Relaxed structures: YInAl6N8

In YInAl6N8, one Al atom in 12 (site 2 of 6) was replaced by Sn, Hg or Pb. All runs used one cell of 32 atoms, in which the atoms and the lattice relaxed.

YInAl6N8 (Pm), relaxed in HSE06:
{"group": "Pm", "cell": {"a": 5.548, "b": 3.224, "c": 10.569, "beta": 90.02}, "sites": [["Al", "1a", 0.3321, 0, 0.7313], ["Al", "1a", 0.3343, 0, 0.272], ["Al", "1a", 0.9998, 0, 0.5021], ["Al", "1b", 0.5008, 0.5, 0.5003], ["Al", "1b", 0.8325, 0.5, 0.2683], ["Al", "1b", 0.8358, 0.5, 0.7333], ["In", "1a", 0.0007, 0, 0.9994], ["N", "1a", 0.3301, 0, 0.9075], ["N", "1a", 0.332, 0, 0.4501], ["N", "1a", 0.9982, 0, 0.6798], ["N", "1a", 0.9998, 0, 0.2103], ["N", "1b", 0.4987, 0.5, 0.2216], ["N", "1b", 0.5017, 0.5, 0.6797], ["N", "1b", 0.8368, 0.5, 0.447], ["N", "1b", 0.837, 0.5, 0.9112], ["Y", "1b", 0.4964, 0.5, 0.0023]]}

YInAl6N8 (Pm), relaxed in CAM-B3LYP:
{"group": "Pm", "cell": {"a": 5.545, "b": 3.221, "c": 10.577, "beta": 90.01}, "sites": [["Al", "1a", 0.3319, 0, 0.732], ["Al", "1a", 0.3344, 0, 0.2722], ["Al", "1a", 0.9999, 0, 0.5023], ["Al", "1b", 0.5007, 0.5, 0.5009], ["Al", "1b", 0.8324, 0.5, 0.2685], ["Al", "1b", 0.8358, 0.5, 0.7338], ["In", "1a", 0.0008, 0, 0.999], ["N", "1a", 0.3297, 0, 0.9074], ["N", "1a", 0.3319, 0, 0.4497], ["N", "1a", 0.9983, 0, 0.6796], ["N", "1a", 0.9997, 0, 0.2097], ["N", "1b", 0.4988, 0.5, 0.2216], ["N", "1b", 0.5016, 0.5, 0.6796], ["N", "1b", 0.8366, 0.5, 0.4467], ["N", "1b", 0.8377, 0.5, 0.9111], ["Y", "1b", 0.4966, 0.5, 0.0023]]}

Sn substituting for Al (site 2 of 6) in YInAl6N8 (Pm), 1 in 12, relaxed in r2SCAN:
32
Lattice="-5.5761 3.2497 -0.0355 5.5761 3.2497 0.0355 -0.0687 -3.2497 -10.7991" pbc="T T T"
In -0.005 0.027 -10.717
In -0.005 3.222 -10.717
N 0.9 -1.625 -9.792
N -1.88 0.015 -9.787
N 3.696 -0.015 -9.751
N 0.945 1.625 -9.728
Al 0.888 -1.625 -7.911
Al -1.887 0.001 -7.923
Al 3.689 -0.001 -7.887
Al 0.903 1.625 -7.874
N -2.826 1.625 -7.356
N -0.029 0 -7.336
N 2.764 1.625 -7.301
N -0.029 3.249 -7.336
Al -0.057 0.019 -5.463
Al -2.816 1.625 -5.474
Al -0.057 3.231 -5.463
Al 2.746 1.625 -5.409
N -1.905 0.004 -4.886
N -4.71 1.625 -4.946
N 0.869 1.625 -4.85
N -1.905 3.246 -4.886
Al -1.933 3.248 -2.994
Al 3.643 3.252 -2.958
Al 0.871 1.625 -2.938
Sn 0.828 4.875 -2.801
N -2.731 1.625 -2.401
N 2.731 1.625 -2.426
N -0.152 0.144 -2.277
N -0.152 3.106 -2.277
Y -2.726 4.875 -0.063
Y -2.698 1.625 -0.022

Sn substituting for Al (site 2 of 6) in YInAl6N8 (Pm), 1 in 12, relaxed in PBEsol:
32
Lattice="-5.5752 3.2526 -0.0243 5.5752 3.2526 0.0243 -0.0471 -3.2526 -10.7811" pbc="T T T"
In 0.002 0.014 -10.71
In 0.002 3.239 -10.71
N 0.92 -1.626 -9.779
N -1.874 0.013 -9.776
N 3.701 -0.013 -9.752
N 0.944 1.626 -9.743
Al 0.9 -1.626 -7.896
Al -1.878 0.001 -7.907
Al 3.698 -0.001 -7.883
Al 0.909 1.626 -7.877
N -0.017 0.002 -7.331
N -2.81 1.626 -7.341
N 2.772 1.626 -7.301
N -0.017 3.251 -7.331
Al -0.042 0.021 -5.453
Al -2.798 1.626 -5.455
Al -0.042 3.232 -5.453
Al 2.759 1.626 -5.401
N -1.89 0.003 -4.871
N -4.694 1.626 -4.939
N -1.89 3.25 -4.871
N 0.882 1.626 -4.838
Al -1.916 3.253 -2.972
Al 0.89 1.626 -2.922
Al 3.659 3.252 -2.948
Sn 0.843 4.879 -2.806
N -2.715 1.626 -2.377
N 2.749 1.626 -2.415
N -0.131 0.142 -2.251
N -0.131 3.11 -2.251
Y -2.733 4.879 -0.059
Y -2.711 1.626 -0.021

Sn substituting for Al (site 2 of 6) in YInAl6N8 (Pm), 1 in 12, relaxed in HSE06:
32
Lattice="-5.5747 3.2483 -0.0322 5.5747 3.2483 0.0322 -0.0626 -3.2483 -10.764" pbc="T T T"
In -0.006 0.021 -10.671
In -0.006 3.227 -10.671
N 0.907 -1.624 -9.765
N -1.88 0.014 -9.762
N 3.694 -0.014 -9.73
N 0.942 1.624 -9.712
Al 0.893 -1.624 -7.885
Al -1.885 0.001 -7.898
Al 3.69 -0.001 -7.866
Al 0.906 1.624 -7.855
N -0.026 0.001 -7.316
N -2.82 1.624 -7.332
N 2.766 1.624 -7.281
N -0.026 3.247 -7.316
Al -2.81 1.624 -5.454
Al -0.053 0.02 -5.446
Al 2.749 1.624 -5.391
Al -0.053 3.229 -5.446
N -1.9 0.004 -4.87
N -4.704 1.624 -4.928
N -1.9 3.244 -4.87
N 0.873 1.624 -4.834
Al -1.924 3.246 -2.979
Al 0.874 1.624 -2.923
Al 3.651 3.251 -2.947
Sn 0.833 4.872 -2.8
N -2.733 1.624 -2.387
N 2.736 1.624 -2.415
N -0.14 0.134 -2.26
N -0.14 3.114 -2.26
Y -2.729 4.872 -0.062
Y -2.705 1.624 -0.019

Hg substituting for Al (site 2 of 6) in YInAl6N8 (Pm), 1 in 12, spin-polarized, relaxed in r2SCAN:
32
Lattice="-5.5953 3.2647 0.0633 5.5953 3.2647 -0.0633 0.1193 -3.2647 -10.6987" pbc="T T T"
In 5.644 0.036 -10.673
In 0.048 -0.036 -10.61
N 3.775 0.021 -9.752
N 0.959 1.632 -9.756
N 1.012 -1.632 -9.685
N -1.821 -0.021 -9.689
Al 3.802 0.006 -7.886
Al 0.99 1.632 -7.876
Al 1.01 -1.632 -7.806
Al -1.794 -0.006 -7.823
N 0.077 0.017 -7.304
N -2.688 1.632 -7.265
N 2.859 1.632 -7.3
N 0.077 3.248 -7.304
Al 0.088 0.015 -5.422
Al -2.667 1.632 -5.372
Al 2.879 1.632 -5.392
Al 0.088 3.25 -5.422
N -4.552 1.632 -5.013
N -1.754 -0.011 -4.802
N 0.991 1.632 -4.787
N -1.754 3.276 -4.802
Al 3.807 3.246 -2.966
Al 0.989 1.632 -2.87
Al -1.788 3.283 -2.903
Hg 0.929 4.897 -2.837
N 2.871 1.632 -2.416
N -2.487 1.632 -2.324
N -0.062 0.218 -2.098
N -0.062 3.046 -2.098
Y 2.731 4.897 -0.097
Y 2.757 1.632 -0.05

Hg substituting for Al (site 2 of 6) in YInAl6N8 (Pm), 1 in 12, spin-polarized, relaxed in PBEsol:
32
Lattice="-5.5945 3.2623 0.0584 5.5945 3.2623 -0.0584 0.1102 -3.2623 -10.6797" pbc="T T T"
In 5.639 0.036 -10.661
In 0.045 -0.036 -10.603
N 1.011 -1.631 -9.675
N -1.826 -0.022 -9.681
N 3.769 0.022 -9.74
N 0.955 1.631 -9.746
Al 3.794 0.007 -7.868
Al 0.983 1.631 -7.86
Al 1.001 -1.631 -7.79
Al -1.8 -0.007 -7.809
N 0.069 0.017 -7.293
N -2.698 1.631 -7.256
N 2.85 1.631 -7.287
N 0.069 3.246 -7.293
Al 0.079 0.015 -5.405
Al -2.675 1.631 -5.354
Al 2.87 1.631 -5.374
Al 0.079 3.247 -5.405
N -4.563 1.631 -5.004
N -1.763 -0.011 -4.795
N 0.985 1.631 -4.778
N -1.763 3.273 -4.795
Al 0.99 1.631 -2.861
Al 3.801 3.244 -2.949
Al -1.794 3.28 -2.89
Hg 0.939 4.893 -2.825
N 2.868 1.631 -2.399
N -2.502 1.631 -2.312
N -0.06 0.21 -2.099
N -0.06 3.052 -2.099
Y 2.765 1.631 -0.052
Y 2.735 4.893 -0.101

Hg substituting for Al (site 2 of 6) in YInAl6N8 (Pm), 1 in 12, spin-polarized, relaxed in HSE06:
32
Lattice="-5.5878 3.2632 0.0615 5.5878 3.2632 -0.0615 0.116 -3.2632 -10.6778" pbc="T T T"
In 0.044 -0.037 -10.575
In 5.632 0.037 -10.637
N 1.008 -1.632 -9.671
N -1.824 -0.018 -9.676
N 3.764 0.018 -9.738
N 0.95 1.632 -9.746
Al 3.793 0.004 -7.872
Al 0.983 1.632 -7.864
Al 1.005 -1.632 -7.79
Al -1.795 -0.004 -7.811
N 0.072 0.019 -7.295
N -2.688 1.632 -7.254
N 2.852 1.632 -7.288
N 0.072 3.245 -7.295
Al 0.087 0.012 -5.417
Al -2.672 1.632 -5.366
Al 2.872 1.632 -5.383
Al 0.087 3.251 -5.417
N -4.552 1.632 -5.005
N -1.755 -0.01 -4.792
N 0.988 1.632 -4.778
N -1.755 3.273 -4.792
Al 3.806 3.242 -2.959
Al 0.988 1.632 -2.866
Al -1.782 3.285 -2.897
Hg 0.925 4.895 -2.858
N 2.871 1.632 -2.405
N -2.471 1.632 -2.294
N -0.053 0.213 -2.084
N -0.053 3.051 -2.084
Y 2.726 4.895 -0.08
Y 2.752 1.632 -0.047

Hg substituting for Al (site 2 of 6) in YInAl6N8 (Pm), 1 in 12, spin-polarized, relaxed in CAM-B3LYP:
32
Lattice="-5.5887 3.2594 0.0571 5.5887 3.2594 -0.0571 0.1074 -3.2594 -10.6989" pbc="T T T"
In 5.626 0.034 -10.65
In 0.037 -0.034 -10.593
N 3.763 0.014 -9.75
N 0.94 1.63 -9.762
N 0.996 -1.63 -9.693
N -1.825 -0.014 -9.693
Al 3.788 0.001 -7.891
Al 0.975 1.63 -7.884
Al 0.996 -1.63 -7.816
Al -1.801 -0.001 -7.834
N 0.063 0.019 -7.307
N -2.699 1.63 -7.27
N 2.845 1.63 -7.3
N 0.063 3.24 -7.307
Al 0.079 0.008 -5.434
Al -2.689 1.63 -5.389
Al 2.866 1.63 -5.398
Al 0.079 3.251 -5.434
N -4.566 1.63 -5.01
N -1.764 -0.008 -4.797
N 0.982 1.63 -4.784
N -1.764 3.267 -4.797
Al 3.804 3.24 -2.964
Al 0.991 1.63 -2.876
Al -1.784 3.279 -2.907
Hg 0.936 4.889 -2.867
N 2.87 1.63 -2.407
N -2.453 1.63 -2.281
N -0.055 0.215 -2.087
N -0.055 3.044 -2.087
Y 2.732 4.889 -0.069
Y 2.753 1.63 -0.046

Pb substituting for Al (site 2 of 6) in YInAl6N8 (Pm), 1 in 12, relaxed in r2SCAN:
32
Lattice="-5.6147 3.2825 0.0068 5.6147 3.2825 -0.0068 0.013 -3.2825 -10.7289" pbc="T T T"
In 0.015 -3.252 -10.63
In 0.015 -0.031 -10.63
N 0.946 1.641 -9.788
N 0.97 -1.641 -9.706
N -1.862 0.001 -9.721
N 3.752 -0.001 -9.728
Al -1.855 0.001 -7.863
Al 3.76 -0.001 -7.87
Al 0.945 1.641 -7.9
Al 0.954 -1.641 -7.824
N 0.019 0.023 -7.334
N -2.764 1.641 -7.309
N 2.816 1.641 -7.291
N 0.019 3.259 -7.334
Al 0.008 0.026 -5.46
Al 0.008 3.256 -5.46
Al -2.755 1.641 -5.427
Al 2.821 1.641 -5.378
N -4.667 1.641 -5.067
N -1.839 -0.001 -4.832
N 0.924 1.641 -4.796
N -1.839 3.284 -4.832
Al 0.922 1.641 -2.868
Al -1.882 3.267 -2.922
Al 3.733 3.298 -2.929
Pb 0.837 4.924 -2.826
N 2.811 1.641 -2.407
N -2.641 1.641 -2.344
N -0.145 0.25 -2.116
N -0.145 3.032 -2.116
Y -2.754 1.641 -0.024
Y -2.78 4.924 -0.014

Pb substituting for Al (site 2 of 6) in YInAl6N8 (Pm), 1 in 12, relaxed in PBEsol:
32
Lattice="-5.6085 3.2821 0.0069 5.6085 3.2821 -0.0069 0.0132 -3.2821 -10.7227" pbc="T T T"
In -5.591 0.031 -10.62
In 0.018 -0.031 -10.627
N 0.951 1.641 -9.79
N 0.977 -1.641 -9.705
N -1.863 0.002 -9.723
N 3.746 -0.002 -9.73
Al -1.854 0.001 -7.858
Al 3.755 -0.001 -7.865
Al 0.944 1.641 -7.897
Al 0.954 -1.641 -7.817
N 0.02 0.023 -7.333
N -2.76 1.641 -7.305
N 2.813 1.641 -7.289
N 0.02 3.259 -7.333
Al 0.008 0.028 -5.455
Al 0.008 3.254 -5.455
Al -2.75 1.641 -5.418
Al 2.818 1.641 -5.371
N -4.662 1.641 -5.065
N -1.838 -0.002 -4.828
N 0.923 1.641 -4.792
N -1.838 3.284 -4.828
Al 0.924 1.641 -2.863
Al -1.883 3.269 -2.915
Al 3.726 3.295 -2.922
Pb 0.829 4.923 -2.826
N 2.809 1.641 -2.398
N -2.647 1.641 -2.335
N -0.145 0.249 -2.109
N -0.145 3.033 -2.109
Y -2.748 1.641 -0.028
Y -2.774 4.923 -0.019

Pb substituting for Al (site 2 of 6) in YInAl6N8 (Pm), 1 in 12, relaxed in HSE06:
32
Lattice="-5.6098 3.2815 0.0056 5.6098 3.2815 -0.0056 0.0108 -3.2815 -10.6901" pbc="T T T"
In -5.597 0.032 -10.577
In 0.013 -0.032 -10.582
N 0.945 1.641 -9.764
N 0.97 -1.641 -9.678
N -1.863 0.001 -9.694
N 3.747 -0.001 -9.699
Al 0.945 1.641 -7.874
Al 0.954 -1.641 -7.797
Al -1.854 0.001 -7.836
Al 3.756 -0.001 -7.842
N 0.02 0.023 -7.311
N -2.762 1.641 -7.284
N 2.813 1.641 -7.266
N 0.02 3.258 -7.311
Al 0.008 0.027 -5.44
Al -2.754 1.641 -5.405
Al 2.818 1.641 -5.356
Al 0.008 3.255 -5.44
N -4.664 1.641 -5.041
N -1.838 -0.001 -4.816
N 0.922 1.641 -4.779
N -1.838 3.283 -4.816
Al 0.917 1.641 -2.854
Al -1.88 3.264 -2.91
Al 3.73 3.299 -2.915
Pb 0.826 4.922 -2.818
N 2.807 1.641 -2.391
N -2.66 1.641 -2.339
N -0.141 0.244 -2.103
N -0.141 3.037 -2.103
Y -2.748 1.641 -0.024
Y -2.776 4.922 -0.011
